Relaxed structures: InAlP2

Biaxial strain was applied to InAlP2 in the (001) plane. Positive strain is tensile. The atoms and the rest of the lattice relaxed, so that the only stress is the imposed one.

InAlP2 (I-42d), relaxed in rVV10 (our DFT code):
{"group": "I-42d", "cell": {"a": 5.746, "c": 11.43}, "sites": [["Al", "4b", 0, 0, 0.5], ["In", "4a", 0, 0, 0], ["P", "8d", 0.2206, 0.75, 0.625]]}

InAlP2 (I-42d), relaxed in MS-PBEl (VASP):
{"group": "I-42d", "cell": {"a": 5.716, "c": 11.389}, "sites": [["Al", "4b", 0, 0, 0.5], ["In", "4a", 0, 0, 0], ["P", "8d", 0.2225, 0.75, 0.625]]}

InAlP2 (I-42d), relaxed in LAK (VASP):
{"group": "I-42d", "cell": {"a": 5.744, "c": 11.387}, "sites": [["Al", "4b", 0, 0, 0.5], ["In", "4a", 0, 0, 0], ["P", "8d", 0.2205, 0.75, 0.625]]}

InAlP2 (I-42d), relaxed in HISS+SOC (our DFT code):
{"group": "I-42d", "cell": {"a": 5.656, "c": 11.273}, "sites": [["Al", "4b", 0, 0, 0.5], ["In", "4a", 0, 0, 0], ["P", "8d", 0.2244, 0.75, 0.625]]}

InAlP2 (I-42d), relaxed in LDA (CP2K):
{"group": "I-42d", "cell": {"a": 5.63, "c": 11.221}, "sites": [["Al", "4b", 0, 0, 0.5], ["In", "4a", 0, 0, 0], ["P", "8d", 0.223, 0.75, 0.625]]}

InAlP2 (I-42d), -3% biaxial strain in the (001) plane, relaxed in HSE06 (our DFT code):
{"group": "I-42d", "cell": {"a": 5.515, "c": 11.663}, "sites": [["Al", "4b", 0, 0, 0.5], ["In", "4a", 0, 0, 0], ["P", "8d", 0.2226, 0.75, 0.625]]}

InAlP2 (I-42d), -3% biaxial strain in the (001) plane, relaxed in PBEsol (GPAW):
{"group": "I-42d", "cell": {"a": 5.498, "c": 11.659}, "sites": [["Al", "4b", 0, 0, 0.5], ["In", "4a", 0, 0, 0], ["P", "8d", 0.2236, 0.75, 0.625]]}

InAlP2 (I-42d), -3% biaxial strain in the (001) plane, relaxed in r2SCAN (our DFT code):
{"group": "I-42d", "cell": {"a": 5.52, "c": 11.67}, "sites": [["Al", "4b", 0, 0, 0.5], ["In", "4a", 0, 0, 0], ["P", "8d", 0.222, 0.75, 0.625]]}

InAlP2 (I-42d), -3% biaxial strain in the (001) plane, relaxed in rVV10 (our DFT code):
{"group": "I-42d", "cell": {"a": 5.574, "c": 11.771}, "sites": [["Al", "4b", 0, 0, 0.5], ["In", "4a", 0, 0, 0], ["P", "8d", 0.2199, 0.75, 0.625]]}

InAlP2 (I-42d), -3% biaxial strain in the (001) plane, relaxed in MS-PBEl (VASP):
{"group": "I-42d", "cell": {"a": 5.544, "c": 11.724}, "sites": [["Al", "4b", 0, 0, 0.5], ["In", "4a", 0, 0, 0], ["P", "8d", 0.2219, 0.75, 0.625]]}

InAlP2 (I-42d), -3% biaxial strain in the (001) plane, relaxed in LAK (VASP):
{"group": "I-42d", "cell": {"a": 5.571, "c": 11.728}, "sites": [["Al", "4b", 0, 0, 0.5], ["In", "4a", 0, 0, 0], ["P", "8d", 0.22, 0.75, 0.625]]}

InAlP2 (I-42d), -3% biaxial strain in the (001) plane, relaxed in HISS+SOC (our DFT code):
{"group": "I-42d", "cell": {"a": 5.487, "c": 11.608}, "sites": [["Al", "4b", 0, 0, 0.5], ["In", "4a", 0, 0, 0], ["P", "8d", 0.2237, 0.75, 0.625]]}

InAlP2 (I-42d), -3% biaxial strain in the (001) plane, relaxed in LDA (CP2K):
{"group": "I-42d", "cell": {"a": 5.461, "c": 11.567}, "sites": [["Al", "4b", 0, 0, 0.5], ["In", "4a", 0, 0, 0], ["P", "8d", 0.2221, 0.75, 0.625]]}

InAlP2 (I-42d), -1.5% biaxial strain in the (001) plane, relaxed in HSE06 (our DFT code):
{"group": "I-42d", "cell": {"a": 5.601, "c": 11.494}, "sites": [["Al", "4b", 0, 0, 0.5], ["In", "4a", 0, 0, 0], ["P", "8d", 0.2229, 0.75, 0.625]]}

InAlP2 (I-42d), -1.5% biaxial strain in the (001) plane, relaxed in PBEsol (GPAW):
{"group": "I-42d", "cell": {"a": 5.583, "c": 11.484}, "sites": [["Al", "4b", 0, 0, 0.5], ["In", "4a", 0, 0, 0], ["P", "8d", 0.224, 0.75, 0.625]]}

InAlP2 (I-42d), -1.5% biaxial strain in the (001) plane, relaxed in r2SCAN (our DFT code):
{"group": "I-42d", "cell": {"a": 5.606, "c": 11.5}, "sites": [["Al", "4b", 0, 0, 0.5], ["In", "4a", 0, 0, 0], ["P", "8d", 0.2224, 0.75, 0.625]]}

InAlP2 (I-42d), -1.5% biaxial strain in the (001) plane, relaxed in rVV10 (our DFT code):
{"group": "I-42d", "cell": {"a": 5.66, "c": 11.602}, "sites": [["Al", "4b", 0, 0, 0.5], ["In", "4a", 0, 0, 0], ["P", "8d", 0.2203, 0.75, 0.625]]}

InAlP2 (I-42d), -1.5% biaxial strain in the (001) plane, relaxed in MS-PBEl (VASP):
{"group": "I-42d", "cell": {"a": 5.63, "c": 11.558}, "sites": [["Al", "4b", 0, 0, 0.5], ["In", "4a", 0, 0, 0], ["P", "8d", 0.2223, 0.75, 0.625]]}

InAlP2 (I-42d), -1.5% biaxial strain in the (001) plane, relaxed in LAK (VASP):
{"group": "I-42d", "cell": {"a": 5.657, "c": 11.561}, "sites": [["Al", "4b", 0, 0, 0.5], ["In", "4a", 0, 0, 0], ["P", "8d", 0.2203, 0.75, 0.625]]}

InAlP2 (I-42d), -1.5% biaxial strain in the (001) plane, relaxed in HISS+SOC (our DFT code):
{"group": "I-42d", "cell": {"a": 5.572, "c": 11.443}, "sites": [["Al", "4b", 0, 0, 0.5], ["In", "4a", 0, 0, 0], ["P", "8d", 0.2241, 0.75, 0.625]]}

InAlP2 (I-42d), -1.5% biaxial strain in the (001) plane, relaxed in LDA (CP2K):
{"group": "I-42d", "cell": {"a": 5.546, "c": 11.396}, "sites": [["Al", "4b", 0, 0, 0.5], ["In", "4a", 0, 0, 0], ["P", "8d", 0.2226, 0.75, 0.625]]}

InAlP2 (I-42d), +1.5% biaxial strain in the (001) plane, relaxed in HSE06 (our DFT code):
{"group": "I-42d", "cell": {"a": 5.771, "c": 11.145}, "sites": [["Al", "4b", 0, 0, 0.5], ["In", "4a", 0, 0, 0], ["P", "8d", 0.2236, 0.75, 0.625]]}

InAlP2 (I-42d), +1.5% biaxial strain in the (001) plane, relaxed in PBEsol (GPAW):
{"group": "I-42d", "cell": {"a": 5.753, "c": 11.119}, "sites": [["Al", "4b", 0, 0, 0.5], ["In", "4a", 0, 0, 0], ["P", "8d", 0.2247, 0.75, 0.625]]}

InAlP2 (I-42d), +1.5% biaxial strain in the (001) plane, relaxed in r2SCAN (our DFT code):
{"group": "I-42d", "cell": {"a": 5.776, "c": 11.148}, "sites": [["Al", "4b", 0, 0, 0.5], ["In", "4a", 0, 0, 0], ["P", "8d", 0.223, 0.75, 0.625]]}

InAlP2 (I-42d), +1.5% biaxial strain in the (001) plane, relaxed in rVV10 (our DFT code):
{"group": "I-42d", "cell": {"a": 5.832, "c": 11.252}, "sites": [["Al", "4b", 0, 0, 0.5], ["In", "4a", 0, 0, 0], ["P", "8d", 0.2208, 0.75, 0.625]]}

InAlP2 (I-42d), +1.5% biaxial strain in the (001) plane, relaxed in MS-PBEl (VASP):
{"group": "I-42d", "cell": {"a": 5.801, "c": 11.211}, "sites": [["Al", "4b", 0, 0, 0.5], ["In", "4a", 0, 0, 0], ["P", "8d", 0.2228, 0.75, 0.625]]}

InAlP2 (I-42d), +1.5% biaxial strain in the (001) plane, relaxed in LAK (VASP):
{"group": "I-42d", "cell": {"a": 5.83, "c": 11.219}, "sites": [["Al", "4b", 0, 0, 0.5], ["In", "4a", 0, 0, 0], ["P", "8d", 0.2207, 0.75, 0.625]]}

InAlP2 (I-42d), +1.5% biaxial strain in the (001) plane, relaxed in HISS+SOC (our DFT code):
{"group": "I-42d", "cell": {"a": 5.741, "c": 11.099}, "sites": [["Al", "4b", 0, 0, 0.5], ["In", "4a", 0, 0, 0], ["P", "8d", 0.2248, 0.75, 0.625]]}

InAlP2 (I-42d), +1.5% biaxial strain in the (001) plane, relaxed in LDA (CP2K):
{"group": "I-42d", "cell": {"a": 5.714, "c": 11.041}, "sites": [["Al", "4b", 0, 0, 0.5], ["In", "4a", 0, 0, 0], ["P", "8d", 0.2234, 0.75, 0.625]]}

InAlP2 (I-42d), +3% biaxial strain in the (001) plane, relaxed in HSE06 (our DFT code):
{"group": "I-42d", "cell": {"a": 5.857, "c": 10.962}, "sites": [["Al", "4b", 0, 0, 0.5], ["In", "4a", 0, 0, 0], ["P", "8d", 0.2238, 0.75, 0.625]]}

InAlP2 (I-42d), +3% biaxial strain in the (001) plane, relaxed in PBEsol (GPAW):
{"group": "I-42d", "cell": {"a": 5.838, "c": 10.927}, "sites": [["Al", "4b", 0, 0, 0.5], ["In", "4a", 0, 0, 0], ["P", "8d", 0.225, 0.75, 0.625]]}

InAlP2 (I-42d), +3% biaxial strain in the (001) plane, relaxed in r2SCAN (our DFT code):
{"group": "I-42d", "cell": {"a": 5.862, "c": 10.963}, "sites": [["Al", "4b", 0, 0, 0.5], ["In", "4a", 0, 0, 0], ["P", "8d", 0.2231, 0.75, 0.625]]}

InAlP2 (I-42d), +3% biaxial strain in the (001) plane, relaxed in rVV10 (our DFT code):
{"group": "I-42d", "cell": {"a": 5.919, "c": 11.07}, "sites": [["Al", "4b", 0, 0, 0.5], ["In", "4a", 0, 0, 0], ["P", "8d", 0.2209, 0.75, 0.625]]}

InAlP2 (I-42d), +3% biaxial strain in the (001) plane, relaxed in MS-PBEl (VASP):
{"group": "I-42d", "cell": {"a": 5.887, "c": 11.031}, "sites": [["Al", "4b", 0, 0, 0.5], ["In", "4a", 0, 0, 0], ["P", "8d", 0.2229, 0.75, 0.625]]}

InAlP2 (I-42d), +3% biaxial strain in the (001) plane, relaxed in LAK (VASP):
{"group": "I-42d", "cell": {"a": 5.916, "c": 11.051}, "sites": [["Al", "4b", 0, 0, 0.5], ["In", "4a", 0, 0, 0], ["P", "8d", 0.2209, 0.75, 0.625]]}

InAlP2 (I-42d), +3% biaxial strain in the (001) plane, relaxed in HISS+SOC (our DFT code):
{"group": "I-42d", "cell": {"a": 5.826, "c": 10.919}, "sites": [["Al", "4b", 0, 0, 0.5], ["In", "4a", 0, 0, 0], ["P", "8d", 0.225, 0.75, 0.625]]}

InAlP2 (I-42d), +3% biaxial strain in the (001) plane, relaxed in LDA (CP2K):
{"group": "I-42d", "cell": {"a": 5.799, "c": 10.854}, "sites": [["Al", "4b", 0, 0, 0.5], ["In", "4a", 0, 0, 0], ["P", "8d", 0.2237, 0.75, 0.625]]}

InAlP2 (I-42d), +3% biaxial strain in the (001) plane, other dimensions held, relaxed in HSE06 (our DFT code):
{"group": "I-42d", "cell": {"a": 5.857, "c": 11.322}, "sites": [["Al", "4b", 0, 0, 0.5], ["In", "4a", 0, 0, 0], ["P", "8d", 0.2238, 0.75, 0.625]]}

InAlP2 (I-42d), +3% biaxial strain in the (001) plane, other dimensions held, relaxed in PBEsol (GPAW):
{"group": "I-42d", "cell": {"a": 5.838, "c": 11.305}, "sites": [["Al", "4b", 0, 0, 0.5], ["In", "4a", 0, 0, 0], ["P", "8d", 0.2249, 0.75, 0.625]]}

InAlP2 (I-42d), +3% biaxial strain in the (001) plane, other dimensions held, relaxed in r2SCAN (our DFT code):
{"group": "I-42d", "cell": {"a": 5.862, "c": 11.327}, "sites": [["Al", "4b", 0, 0, 0.5], ["In", "4a", 0, 0, 0], ["P", "8d", 0.2231, 0.75, 0.625]]}

InAlP2 (I-42d), +3% biaxial strain in the (001) plane, other dimensions held, relaxed in rVV10 (our DFT code):
{"group": "I-42d", "cell": {"a": 5.919, "c": 11.43}, "sites": [["Al", "4b", 0, 0, 0.5], ["In", "4a", 0, 0, 0], ["P", "8d", 0.2208, 0.75, 0.625]]}

InAlP2 (I-42d), +3% biaxial strain in the (001) plane, other dimensions held, relaxed in MS-PBEl (VASP):
{"group": "I-42d", "cell": {"a": 5.887, "c": 11.389}, "sites": [["Al", "4b", 0, 0, 0.5], ["In", "4a", 0, 0, 0], ["P", "8d", 0.2228, 0.75, 0.625]]}

InAlP2 (I-42d), +3% biaxial strain in the (001) plane, other dimensions held, relaxed in LAK (VASP):
{"group": "I-42d", "cell": {"a": 5.916, "c": 11.388}, "sites": [["Al", "4b", 0, 0, 0.5], ["In", "4a", 0, 0, 0], ["P", "8d", 0.2209, 0.75, 0.625]]}

InAlP2 (I-42d), +3% biaxial strain in the (001) plane, other dimensions held, relaxed in HISS+SOC (our DFT code):
{"group": "I-42d", "cell": {"a": 5.826, "c": 11.273}, "sites": [["Al", "4b", 0, 0, 0.5], ["In", "4a", 0, 0, 0], ["P", "8d", 0.2251, 0.75, 0.625]]}

InAlP2 (I-42d), +3% biaxial strain in the (001) plane, other dimensions held, relaxed in LDA (CP2K):
{"group": "I-42d", "cell": {"a": 5.799, "c": 11.222}, "sites": [["Al", "4b", 0, 0, 0.5], ["In", "4a", 0, 0, 0], ["P", "8d", 0.2237, 0.75, 0.625]]}
